Relaxed structures: Mn2PtNi5

A uniaxial stress strained Mn2PtNi5 along [100]. Positive strain is tensile. The atoms and the rest of the lattice relaxed, so that the only stress is the imposed one.

Mn2PtNi5 (Cmmm), -1% uniaxial strain along [100], spin-polarized, relaxed in PBEsol (VASP):
{"group": "Cmmm", "cell": {"a": 7.092, "b": 7.218, "c": 3.573}, "sites": [["Mn", "4g", 0.2405, 0, 0], ["Ni", "2d", 0, 0, 0.5], ["Ni", "4f", 0.25, 0.25, 0.5], ["Ni", "4i", 0, 0.2443, 0], ["Pt", "2c", 0, 0.5, 0.5]]}

Mn2PtNi5 (Cmmm), +1% uniaxial strain along [100], spin-polarized, relaxed in PBEsol (VASP):
{"group": "Cmmm", "cell": {"a": 7.166, "b": 7.235, "c": 3.546}, "sites": [["Mn", "4i", 0, 0.2415, 0], ["Ni", "2d", 0, 0, 0.5], ["Ni", "4f", 0.25, 0.25, 0.5], ["Ni", "4g", 0.2429, 0, 0], ["Pt", "2c", 0, 0.5, 0.5]]}

Mn2PtNi5 (Cmmm), +2% uniaxial strain along [100], spin-polarized, relaxed in PBEsol (VASP):
{"group": "Cmmm", "cell": {"a": 7.142, "b": 7.307, "c": 3.534}, "sites": [["Mn", "4i", 0, 0.2419, 0], ["Ni", "2d", 0, 0, 0.5], ["Ni", "4f", 0.25, 0.25, 0.5], ["Ni", "4g", 0.2422, 0, 0], ["Pt", "2c", 0, 0.5, 0.5]]}

Mn2PtNi5 (Cmmm), +2% uniaxial strain along [100], other dimensions held, spin-polarized, relaxed in PBEsol (VASP):
{"group": "Cmmm", "cell": {"a": 7.192, "b": 7.307, "c": 3.559}, "sites": [["Mn", "4i", 0, 0.2418, 0], ["Ni", "2d", 0, 0, 0.5], ["Ni", "4f", 0.25, 0.25, 0.5], ["Ni", "4g", 0.2427, 0, 0], ["Pt", "2c", 0, 0.5, 0.5]]}
